Trigonal ZrSn2PtS8 from first principles

This crystal was built from ZrTi2PtS8 (P3m1; itself made from ZrS2 by substitution) by replacing Ti by Hf, then replacing Hf by Sn.

Method
We optimised the atoms and lattice with plane-wave r2SCAN+rVV10 in VASP, keeping the symmetry. We then ran the hybrid HSE06 (VASP) on the result. For comparison we relaxed it with rev-vdW-DF2 (Quantum ESPRESSO).

Computing times, on virtual CPUs of a shared Intel Xeon server
Method | k-points | One run
r2SCAN+rVV10 (VASP) | 10×10×2 | not given
rev-vdW-DF2 (Quantum ESPRESSO) | 10×10×2 | 6.9 min on 8 CPUs
RS-DDH (VASP) | 6×6×1 | not given
HSE06 (VASP) | 6×6×1 | not given
One run is the wall time to compute the 12-atom cell from scratch, at fixed geometry with those k-points, plus any analysis of its bands, orbitals and charges, which differs between methods. One run of RS-DDH (VASP) leaves out the run for its permittivity.

Spin-orbit coupling is left out of the properties listed below, though the crystal holds Pt. The formation energy's elemental references include the S8 molecule.

Structure
data_ZrSn2PtS8
_symmetry_space_group_name_H-M 'P3m1'
_symmetry_Int_Tables_number 156
_cell_length_a 3.632
_cell_length_b 3.632
_cell_length_c 22.942
_cell_angle_alpha 90
_cell_angle_beta 90
_cell_angle_gamma 120
loop_
_atom_site_label
_atom_site_fract_x
_atom_site_fract_y
_atom_site_fract_z
S1 0.6667 0.3333 0.1766
S2 0.3333 0.6667 0.0526
S3 0.6667 0.3333 0.4344
S4 0.3333 0.6667 0.3042
S5 0.6667 0.3333 0.6956
S6 0.3333 0.6667 0.563
S7 0.6667 0.3333 0.9493
S8 0.3333 0.6667 0.8242
Sn1 0 0 0.4987
Sn2 0 0 0.7599
Zr1 0 0 0.2404
Pt1 0 0 0.0009

Properties
Property | r2SCAN+rVV10 | HSE06 | rev-vdW-DF2
Band gap (eV) | 0.90 | 1.40 | 0.54
Formation energy (eV/atom) | −0.878 | n/a | −0.797
Volume per atom (Å³) | 21.84 | n/a | 21.73
Harmonic-mean electron mass (m_e) | 0.657 | n/a | n/a

In r2SCAN+rVV10 the gap is indirect; the valence edge is mainly S p. AK13 in the program VASP disagrees on the harmonic-mean electron mass, giving 0.856 m_e.